Computed properties of Zr2WC2 (R3m)

This crystal was built from Ti2WC2 (R3m; itself made from Ta2VC2 by substitution) by replacing Ti by Zr.

r2SCAN: meta-GGA DFT, gave the structure
HSE06: hybrid DFT, relaxed for itself
PBEsol: plane-wave DFT, relaxed for itself
PET-OMat-S: machine-learned potential, relaxed for itself

Computing times, on virtual CPUs of a shared AMD EPYC server
Method | k-points | One run
r2SCAN | 14×14×14 | 2 min on 1 CPU
PBEsol | 14×14×14 | 85 s on 1 CPU
HSE06 | 11×11×11 | 58 s on 8 CPUs
PET-OMat-S | n/a | under 1 s on 1 CPU
One run is the wall time to compute the 5-atom cell from scratch, at fixed geometry with those k-points, plus any analysis of its bands, orbitals and charges, which differs between methods.

The formation energy's elemental references include diamond-cubic C. HSE06 tends to make a metal's bands too wide and its moments too large, so a GGA is often nearer to measurement. The density of states is a broadened average over interpolated bands, and can be 20% or more from the value at the Fermi level itself.

Formation energy (eV/atom): r2SCAN gives −0.662, HSE06 gives −0.639, PBEsol gives −0.598, PET-OMat-S gives −0.586
Volume per atom (Å³): r2SCAN gives 13.95, HSE06 gives 13.78, PBEsol gives 13.64, PET-OMat-S gives 13.97
Bulk modulus (GPa): PBEsol gives 220, PET-OMat-S gives 208
Density of states at E_F (states/eV per atom): r2SCAN gives 0.31, HSE06 gives 0.24, PBEsol gives 0.43
Shear modulus (GPa): PBEsol gives 111, PET-OMat-S gives 115
Debye temperature from elasticity (K): PBEsol gives 475, PET-OMat-S gives 483
Highest phonon at Γ (cm⁻¹): HSE06 gives 633, PBEsol gives 615, PET-OMat-S gives 594

It has no band gap in r2SCAN, and the states at the Fermi level are mainly W d and Zr d. It has none in HSE06 either.

At 0 K, PBEsol finds no imaginary vibration in a supercell of 625 atoms.

data_Zr2WC2
_symmetry_space_group_name_H-M 'R3m'
_symmetry_Int_Tables_number 160
_cell_length_a 3.233
_cell_length_b 3.233
_cell_length_c 23.114
_cell_angle_alpha 90
_cell_angle_beta 90
_cell_angle_gamma 120
loop_
_atom_site_label
_atom_site_fract_x
_atom_site_fract_y
_atom_site_fract_z
C1 0 0 0.397
C2 0 0 0.6069
Zr1 0 0 0.0014
Zr2 0 0 0.2185
W1 0 0 0.7762